Relaxed structures: WMoS2Te2

One point defect at a time was put into WMoS2Te2: Te-on-S antisite; Mo vacancy; Cu interstitial. The perfect cell has 24 atoms. Its lattice was held, and the atoms relaxed.

A neutral Te-on-S antisite in WMoS2Te2 (P-6m2), 24-atom cell, relaxed in rev-vdW-DF2 (VASP):
{"group": "P3m1", "cell": {"a": 6.671, "c": 13.309}, "sites": [["Mo", "1a", 0, 0, 0.9973], ["Mo", "3d", 0.501, 0.002, 0.9963], ["S", "1a", 0, 0, 0.6159], ["S", "3d", 0.0007, 0.5003, 0.3913], ["S", "3d", 0.5013, 0.0025, 0.6212], ["Te", "1a", 0, 0, 0.3641], ["Te", "1c", "2/3", "1/3", 0.1402], ["Te", "1c", "2/3", "1/3", 0.8536], ["Te", "3d", 0.1664, 0.3328, 0.8547], ["Te", "3d", 0.1679, 0.3358, 0.138], ["W", "1c", "2/3", "1/3", 0.5054], ["W", "3d", 0.1707, 0.3415, 0.5064]]}

A neutral Cu interstitial in WMoS2Te2 (P-6m2), 24-atom cell, relaxed in rev-vdW-DF2 (VASP):
{"group": "P3m1", "cell": {"a": 6.671, "c": 13.309}, "sites": [["Cu", "1a", 0, 0, 0.2773], ["Mo", "1c", "2/3", "1/3", 0.9911], ["Mo", "3d", 0.1674, 0.3347, 0.9944], ["S", "1c", "2/3", "1/3", 0.3906], ["S", "1c", "2/3", "1/3", 0.6193], ["S", "3d", 0.1657, 0.3314, 0.3908], ["S", "3d", 0.1669, 0.3338, 0.619], ["Te", "1b", "1/3", "2/3", 0.1385], ["Te", "1b", "1/3", "2/3", 0.8513], ["Te", "3d", 0.3321, 0.1661, 0.8515], ["Te", "3d", 0.3349, 0.1674, 0.1356], ["W", "1b", "1/3", "2/3", 0.5064], ["W", "3d", 0.3349, 0.1674, 0.5053]]}
